Relaxed structures: AgNCO

In AgNCO, one Ag atom in 6 was replaced by Al, Cr or Ge. All runs used one cell of 24 atoms, in which the atoms and the lattice relaxed.

Cr substituting for Ag in AgNCO (R-3), 1 in 6, spin-polarized, relaxed in HSE06:
24
Lattice="0.0662 -0.0912 5.6952 8.3158 4.6171 1.9226 -8.1374 4.3919 1.7228" pbc="T T T"
C -0.892 2.848 1.328
O 2.992 2.7 1.926
Ag 5.478 3.718 1.921
N -0.921 3.261 2.42
N 2.653 2.4 3.071
C -4.963 3.872 3.275
O -0.952 3.689 3.561
Ag 2.306 7.358 3.665
O 4.332 5.355 3.912
Ag -0.426 6.308 3.864
C 2.361 2.113 4.166
N -4.551 3.629 4.345
N 4.815 5.234 5.021
C -2.068 6.702 5.182
Ag 0.695 2.564 5.49
O -4.116 3.409 5.468
Ag -2.101 1.812 5.594
O 1.223 5.291 5.785
C 5.287 5.115 6.084
N -2.497 6.337 6.203
N 1.167 5.74 6.915
O -2.929 5.966 7.289
Cr -5.076 5.416 7.603
C 1.118 6.177 7.998

Cr substituting for Ag in AgNCO (R-3), 1 in 6, spin-polarized, relaxed in PBEsol:
24
Lattice="0.0613 -0.0857 5.633 8.0814 4.4654 1.8989 -7.9174 4.2606 1.7112" pbc="T T T"
C -0.885 2.769 1.297
O 2.945 2.635 1.892
Ag 5.392 3.575 1.888
N -0.907 3.184 2.407
N 2.598 2.331 3.044
C -4.868 3.798 3.239
O -0.933 3.608 3.557
Ag 2.218 7.224 3.58
O 4.149 5.164 3.828
Ag -0.359 6.144 3.856
C 2.304 2.029 4.156
N -4.454 3.494 4.314
N 4.642 5.046 4.938
C -1.986 6.487 5.135
Ag 0.638 2.462 5.407
O -4.018 3.237 5.434
Ag -2.036 1.721 5.53
O 1.198 5.089 5.679
C 5.132 4.923 6.012
N -2.439 6.111 6.162
N 1.136 5.555 6.809
O -2.886 5.733 7.247
Cr -4.966 5.349 7.608
C 1.086 6.015 7.9

Cr substituting for Ag in AgNCO (R-3), 1 in 6, spin-polarized, relaxed in r2SCAN:
24
Lattice="0.048 -0.0755 5.648 8.0363 4.4304 1.893 -7.893 4.2479 1.7417" pbc="T T T"
C -0.899 2.764 1.372
O 2.865 2.691 1.851
Ag 5.296 3.541 1.873
N -0.96 3.161 2.476
N 2.549 2.379 3.013
C -4.832 3.767 3.329
O -1.027 3.582 3.633
Ag 2.242 7.046 3.648
O 4.087 5.152 3.775
Ag -0.407 6.071 3.827
C 2.294 2.065 4.12
N -4.431 3.52 4.411
N 4.58 5.036 4.894
C -1.994 6.451 5.197
Ag -2.058 1.744 5.546
Ag 0.633 2.527 5.45
O -3.997 3.307 5.546
O 1.267 5.048 5.644
C 5.06 4.919 5.961
N -2.403 6.08 6.232
N 1.157 5.49 6.787
O -2.824 5.704 7.334
Cr -4.962 5.274 7.594
C 1.06 5.917 7.878

Cr substituting for Ag in AgNCO (R-3), 1 in 6, spin-polarized, relaxed in r2SCAN+rVV10:
24
Lattice="0.0351 -0.0734 5.6259 7.908 4.3626 1.8688 -7.7467 4.1329 1.7515" pbc="T T T"
C -0.891 2.689 1.398
O 2.772 2.717 1.802
Ag 5.194 3.454 1.852
N -0.987 3.078 2.502
N 2.475 2.392 2.967
C -4.739 3.694 3.357
Ag 2.23 6.901 3.641
O -1.09 3.498 3.66
O 3.997 5.033 3.703
Ag -0.369 5.916 3.801
C 2.249 2.061 4.076
N -4.346 3.468 4.446
N 4.486 4.924 4.827
C -1.926 6.285 5.204
Ag 0.601 2.485 5.433
Ag -2.046 1.69 5.527
O -3.915 3.28 5.59
O 1.337 4.94 5.578
C 4.959 4.816 5.898
N -2.312 5.907 6.245
N 1.193 5.372 6.723
O -2.72 5.525 7.353
Cr -4.857 5.156 7.555
C 1.059 5.785 7.816
